Relaxed structures: KNi2PBr

Hydrostatic pressure was applied to KNi2PBr. The atoms and the lattice relaxed at each pressure.

KNi2PBr (I4mm), unstable to distortion according to a learned potential, relaxed in WC (SIESTA):
{"group": "I4mm", "cell": {"a": 3.605, "c": 14.683}, "sites": [["Br", "2a", 0, 0, 0.3718], ["K", "2a", 0, 0, 0.0141], ["Ni", "4b", 0, 0.5, 0.2325], ["P", "2a", 0, 0, 0.649]]}

KNi2PBr (I4mm), at 1 GPa, relaxed in PBE (VASP):
{"group": "I4mm", "cell": {"a": 3.66, "c": 14.932}, "sites": [["Br", "2a", 0, 0, 0.3743], ["K", "2a", 0, 0, 0.0127], ["Ni", "4b", 0, 0.5, 0.231], ["P", "2a", 0, 0, 0.651]]}

KNi2PBr (I4mm), at 1 GPa, relaxed in WC (SIESTA):
{"group": "I4mm", "cell": {"a": 3.593, "c": 14.513}, "sites": [["Br", "2a", 0, 0, 0.3726], ["K", "2a", 0, 0, 0.0135], ["Ni", "4b", 0, 0.5, 0.2329], ["P", "2a", 0, 0, 0.6481]]}

KNi2PBr (I4mm), at 2 GPa, relaxed in PBE (VASP):
{"group": "I4mm", "cell": {"a": 3.64, "c": 14.776}, "sites": [["Br", "2a", 0, 0, 0.3746], ["K", "2a", 0, 0, 0.0127], ["Ni", "4b", 0, 0.5, 0.2314], ["P", "2a", 0, 0, 0.6499]]}

KNi2PBr (I4mm), at 2 GPa, relaxed in WC (SIESTA):
{"group": "I4mm", "cell": {"a": 3.581, "c": 14.347}, "sites": [["Br", "2a", 0, 0, 0.3733], ["K", "2a", 0, 0, 0.0131], ["Ni", "4b", 0, 0.5, 0.2332], ["P", "2a", 0, 0, 0.6472]]}

KNi2PBr (I4mm), at 3 GPa, relaxed in PBE (VASP):
{"group": "I4mm", "cell": {"a": 3.623, "c": 14.632}, "sites": [["Br", "2a", 0, 0, 0.375], ["K", "2a", 0, 0, 0.0126], ["Ni", "4b", 0, 0.5, 0.2317], ["P", "2a", 0, 0, 0.649]]}

KNi2PBr (I4mm), at 3 GPa, relaxed in WC (SIESTA):
{"group": "I4mm", "cell": {"a": 3.569, "c": 14.207}, "sites": [["Br", "2a", 0, 0, 0.3741], ["K", "2a", 0, 0, 0.0126], ["Ni", "4b", 0, 0.5, 0.2335], ["P", "2a", 0, 0, 0.6464]]}

KNi2PBr (I4mm), at 4 GPa, relaxed in PBE (VASP):
{"group": "I4mm", "cell": {"a": 3.607, "c": 14.497}, "sites": [["Br", "2a", 0, 0, 0.3753], ["K", "2a", 0, 0, 0.0125], ["Ni", "4b", 0, 0.5, 0.232], ["P", "2a", 0, 0, 0.6481]]}

KNi2PBr (I4mm), at 4 GPa, relaxed in WC (SIESTA):
{"group": "I4mm", "cell": {"a": 3.556, "c": 14.1}, "sites": [["Br", "2a", 0, 0, 0.3747], ["K", "2a", 0, 0, 0.0121], ["Ni", "4b", 0, 0.5, 0.2337], ["P", "2a", 0, 0, 0.6457]]}
